Relaxed structures: Ni3Cu3Ga2

Biaxial strain was applied to Ni3Cu3Ga2 in the (010) plane. Positive strain is tensile. The atoms and the rest of the lattice relaxed, so that the only stress is the imposed one.

Ni3Cu3Ga2 (Pmmm), -3% biaxial strain in the (010) plane, relaxed in r2SCAN:
{"group": "Pmmm", "cell": {"a": 3.506, "b": 3.804, "c": 6.712}, "sites": [["Cu", "1h", 0.5, 0.5, 0.5], ["Cu", "2r", 0, 0.5, 0.2487], ["Ga", "2s", 0.5, 0, 0.2443], ["Ni", "1a", 0, 0, 0], ["Ni", "1c", 0, 0, 0.5], ["Ni", "1f", 0.5, 0.5, 0]]}

Ni3Cu3Ga2 (Pmmm), -3% biaxial strain in the (010) plane, relaxed in PBEsol:
{"group": "Pmmm", "cell": {"a": 3.491, "b": 3.785, "c": 6.722}, "sites": [["Cu", "1h", 0.5, 0.5, 0.5], ["Cu", "2r", 0, 0.5, 0.2487], ["Ga", "2s", 0.5, 0, 0.2446], ["Ni", "1a", 0, 0, 0], ["Ni", "1c", 0, 0, 0.5], ["Ni", "1f", 0.5, 0.5, 0]]}

Ni3Cu3Ga2 (Pmmm), -1.5% biaxial strain in the (010) plane, relaxed in r2SCAN:
{"group": "Pmmm", "cell": {"a": 3.56, "b": 3.742, "c": 6.816}, "sites": [["Cu", "1h", 0.5, 0.5, 0.5], ["Cu", "2r", 0, 0.5, 0.2484], ["Ga", "2s", 0.5, 0, 0.2437], ["Ni", "1a", 0, 0, 0], ["Ni", "1c", 0, 0, 0.5], ["Ni", "1f", 0.5, 0.5, 0]]}

Ni3Cu3Ga2 (Pmmm), -1.5% biaxial strain in the (010) plane, relaxed in PBEsol:
{"group": "Pmmm", "cell": {"a": 3.545, "b": 3.723, "c": 6.826}, "sites": [["Cu", "1h", 0.5, 0.5, 0.5], ["Cu", "2r", 0, 0.5, 0.2484], ["Ga", "2s", 0.5, 0, 0.244], ["Ni", "1a", 0, 0, 0], ["Ni", "1c", 0, 0, 0.5], ["Ni", "1f", 0.5, 0.5, 0]]}

Ni3Cu3Ga2 (Pmmm), +1.5% biaxial strain in the (010) plane, relaxed in r2SCAN:
{"group": "Pmmm", "cell": {"a": 3.613, "b": 3.669, "c": 7.024}, "sites": [["Cu", "1h", 0.5, 0.5, 0.5], ["Cu", "2s", 0.5, 0, 0.2479], ["Ga", "2r", 0, 0.5, 0.2424], ["Ni", "1a", 0, 0, 0], ["Ni", "1c", 0, 0, 0.5], ["Ni", "1f", 0.5, 0.5, 0]]}

Ni3Cu3Ga2 (Pmmm), +1.5% biaxial strain in the (010) plane, relaxed in PBEsol:
{"group": "Pmmm", "cell": {"a": 3.593, "b": 3.653, "c": 7.034}, "sites": [["Cu", "1h", 0.5, 0.5, 0.5], ["Cu", "2s", 0.5, 0, 0.2479], ["Ga", "2r", 0, 0.5, 0.2427], ["Ni", "1a", 0, 0, 0], ["Ni", "1c", 0, 0, 0.5], ["Ni", "1f", 0.5, 0.5, 0]]}

Ni3Cu3Ga2 (Pmmm), +3% biaxial strain in the (010) plane, relaxed in r2SCAN:
{"group": "Pmmm", "cell": {"a": 3.542, "b": 3.723, "c": 7.128}, "sites": [["Cu", "1h", 0.5, 0.5, 0.5], ["Cu", "2s", 0.5, 0, 0.2477], ["Ga", "2r", 0, 0.5, 0.2418], ["Ni", "1a", 0, 0, 0], ["Ni", "1c", 0, 0, 0.5], ["Ni", "1f", 0.5, 0.5, 0]]}

Ni3Cu3Ga2 (Pmmm), +3% biaxial strain in the (010) plane, relaxed in PBEsol:
{"group": "Pmmm", "cell": {"a": 3.522, "b": 3.707, "c": 7.138}, "sites": [["Cu", "1h", 0.5, 0.5, 0.5], ["Cu", "2s", 0.5, 0, 0.2477], ["Ga", "2r", 0, 0.5, 0.2421], ["Ni", "1a", 0, 0, 0], ["Ni", "1c", 0, 0, 0.5], ["Ni", "1f", 0.5, 0.5, 0]]}

Ni3Cu3Ga2 (Pmmm), +3% biaxial strain in the (010) plane, other dimensions held, relaxed in r2SCAN:
{"group": "Pmmm", "cell": {"a": 3.68, "b": 3.723, "c": 7.128}, "sites": [["Cu", "1h", 0.5, 0.5, 0.5], ["Cu", "2s", 0.5, 0, 0.2475], ["Ga", "2r", 0, 0.5, 0.2414], ["Ni", "1a", 0, 0, 0], ["Ni", "1c", 0, 0, 0.5], ["Ni", "1f", 0.5, 0.5, 0]]}

Ni3Cu3Ga2 (Pmmm), +3% biaxial strain in the (010) plane, other dimensions held, relaxed in PBEsol:
{"group": "Pmmm", "cell": {"a": 3.66, "b": 3.707, "c": 7.138}, "sites": [["Cu", "1h", 0.5, 0.5, 0.5], ["Cu", "2s", 0.5, 0, 0.2475], ["Ga", "2r", 0, 0.5, 0.2417], ["Ni", "1a", 0, 0, 0], ["Ni", "1c", 0, 0, 0.5], ["Ni", "1f", 0.5, 0.5, 0]]}
